Relaxed structures: NaBe4As3

In NaBe4As3, one Na atom in 8 was replaced by Li or Hg. All runs used one cell of 64 atoms, in which the atoms and the lattice relaxed.

NaBe4As3 (P4/mmm), relaxed in r2SCAN+D3(BJ)-ATM:
{"group": "P4/mmm", "cell": {"a": 3.702, "c": 9.353}, "sites": [["As", "1b", 0, 0, 0.5], ["As", "2h", 0.5, 0.5, 0.2084], ["Be", "4i", 0, 0.5, 0.3426], ["Na", "1a", 0, 0, 0]]}

Li substituting for Na in NaBe4As3 (P4/mmm), 1 in 8, relaxed in r2SCAN:
{"group": "I4/mmm", "cell": {"a": 10.521, "c": 18.836}, "sites": [["As", "4d", 0, 0.5, 0.25], ["As", "4e", 0, 0, 0.2503], ["As", "8f", 0.25, 0.25, 0.25], ["As", "16n", 0, 0.2489, 0.1048], ["As", "16n", 0, 0.2503, 0.3951], ["Be", "16m", 0.1248, 0.1248, 0.1717], ["Be", "16m", 0.1251, 0.1251, 0.3286], ["Be", "32o", 0.1249, 0.3746, 0.1714], ["Li", "2a", 0, 0, 0], ["Na", "2b", 0, 0, 0.5], ["Na", "4c", 0, 0.5, 0], ["Na", "8h", 0.2484, 0.2484, 0]]}

Li substituting for Na in NaBe4As3 (P4/mmm), 1 in 8, relaxed in PBEsol:
{"group": "I4/mmm", "cell": {"a": 10.446, "c": 18.691}, "sites": [["As", "4d", 0, 0.5, 0.25], ["As", "4e", 0, 0, 0.2505], ["As", "8f", 0.25, 0.25, 0.25], ["As", "16n", 0, 0.2485, 0.1032], ["As", "16n", 0, 0.2504, 0.3965], ["Be", "16m", 0.1247, 0.1247, 0.1717], ["Be", "16m", 0.1252, 0.1252, 0.3287], ["Be", "32o", 0.1247, 0.3745, 0.1712], ["Li", "2a", 0, 0, 0], ["Na", "2b", 0, 0, 0.5], ["Na", "4c", 0, 0.5, 0], ["Na", "8h", 0.2484, 0.2484, 0]]}

Li substituting for Na in NaBe4As3 (P4/mmm), 1 in 8, relaxed in r2SCAN+D3(BJ)-ATM:
{"group": "I4/mmm", "cell": {"a": 10.462, "c": 18.659}, "sites": [["As", "4d", 0, 0.5, 0.25], ["As", "4e", 0, 0, 0.2503], ["As", "8f", 0.25, 0.25, 0.25], ["As", "16n", 0, 0.2488, 0.1036], ["As", "16n", 0, 0.2503, 0.3962], ["Be", "16m", 0.1248, 0.1248, 0.1714], ["Be", "16m", 0.1251, 0.1251, 0.329], ["Be", "32o", 0.1248, 0.3746, 0.1709], ["Li", "2a", 0, 0, 0], ["Na", "2b", 0, 0, 0.5], ["Na", "4c", 0, 0.5, 0], ["Na", "8h", 0.2485, 0.2485, 0]]}

Li substituting for Na in NaBe4As3 (P4/mmm), 1 in 8, relaxed in HSE06:
{"group": "I4/mmm", "cell": {"a": 10.493, "c": 18.871}, "sites": [["As", "4d", 0, 0.5, 0.25], ["As", "4e", 0, 0, 0.2504], ["As", "8f", 0.25, 0.25, 0.25], ["As", "16n", 0, 0.2487, 0.1051], ["As", "16n", 0, 0.2503, 0.3947], ["Be", "16m", 0.1247, 0.1247, 0.1722], ["Be", "16m", 0.1252, 0.1252, 0.3282], ["Be", "32o", 0.1248, 0.3745, 0.1717], ["Li", "2a", 0, 0, 0], ["Na", "2b", 0, 0, 0.5], ["Na", "4c", 0, 0.5, 0], ["Na", "8h", 0.2481, 0.2481, 0]]}

Hg substituting for Na in NaBe4As3 (P4/mmm), 1 in 8, relaxed in r2SCAN:
{"group": "I4/mmm", "cell": {"a": 10.5, "c": 19.315}, "sites": [["As", "4d", 0, 0.5, 0.25], ["As", "4e", 0, 0, 0.2497], ["As", "8f", 0.25, 0.25, 0.25], ["As", "16n", 0, 0.2496, 0.393], ["As", "16n", 0, 0.2533, 0.1087], ["Be", "16m", 0.1253, 0.1253, 0.1723], ["Be", "16m", 0.1253, 0.1253, 0.3276], ["Be", "32o", 0.1228, 0.3745, 0.3266], ["Hg", "2a", 0, 0, 0], ["Na", "2b", 0, 0, 0.5], ["Na", "4c", 0, 0.5, 0], ["Na", "8h", 0.2237, 0.2237, 0]]}

Hg substituting for Na in NaBe4As3 (P4/mmm), 1 in 8, relaxed in PBEsol:
{"group": "I4/mmm", "cell": {"a": 10.411, "c": 19.115}, "sites": [["As", "4d", 0, 0.5, 0.25], ["As", "4e", 0, 0, 0.2498], ["As", "8f", 0.25, 0.25, 0.25], ["As", "16n", 0, 0.2496, 0.3949], ["As", "16n", 0, 0.2525, 0.1065], ["Be", "16m", 0.1253, 0.1253, 0.3278], ["Be", "16m", 0.1253, 0.1253, 0.172], ["Be", "32o", 0.1231, 0.3748, 0.327], ["Hg", "2a", 0, 0, 0], ["Na", "2b", 0, 0, 0.5], ["Na", "4c", 0, 0.5, 0], ["Na", "8h", 0.2299, 0.2299, 0]]}

Hg substituting for Na in NaBe4As3 (P4/mmm), 1 in 8, relaxed in r2SCAN+D3(BJ)-ATM:
{"group": "I4/mmm", "cell": {"a": 10.439, "c": 19.093}, "sites": [["As", "4d", 0, 0.5, 0.25], ["As", "4e", 0, 0, 0.2497], ["As", "8f", 0.25, 0.25, 0.25], ["As", "16n", 0, 0.2496, 0.3945], ["As", "16n", 0, 0.2533, 0.1073], ["Be", "16m", 0.1252, 0.1252, 0.3282], ["Be", "16m", 0.1254, 0.1254, 0.1718], ["Be", "32o", 0.1228, 0.3746, 0.3271], ["Hg", "2a", 0, 0, 0], ["Na", "2b", 0, 0, 0.5], ["Na", "4c", 0, 0.5, 0], ["Na", "8h", 0.2276, 0.2276, 0]]}

Hg substituting for Na in NaBe4As3 (P4/mmm), 1 in 8, relaxed in HSE06:
{"group": "I4/mmm", "cell": {"a": 10.469, "c": 19.37}, "sites": [["As", "4d", 0, 0.5, 0.25], ["As", "4e", 0, 0, 0.2499], ["As", "8f", 0.25, 0.25, 0.25], ["As", "16n", 0, 0.2497, 0.3928], ["As", "16n", 0, 0.2532, 0.1092], ["Be", "16m", 0.1252, 0.1252, 0.1728], ["Be", "16m", 0.1254, 0.1254, 0.3274], ["Be", "32o", 0.1227, 0.3743, 0.3261], ["Hg", "2a", 0, 0, 0], ["Na", "2b", 0, 0, 0.5], ["Na", "4c", 0, 0.5, 0], ["Na", "8h", 0.223, 0.223, 0]]}
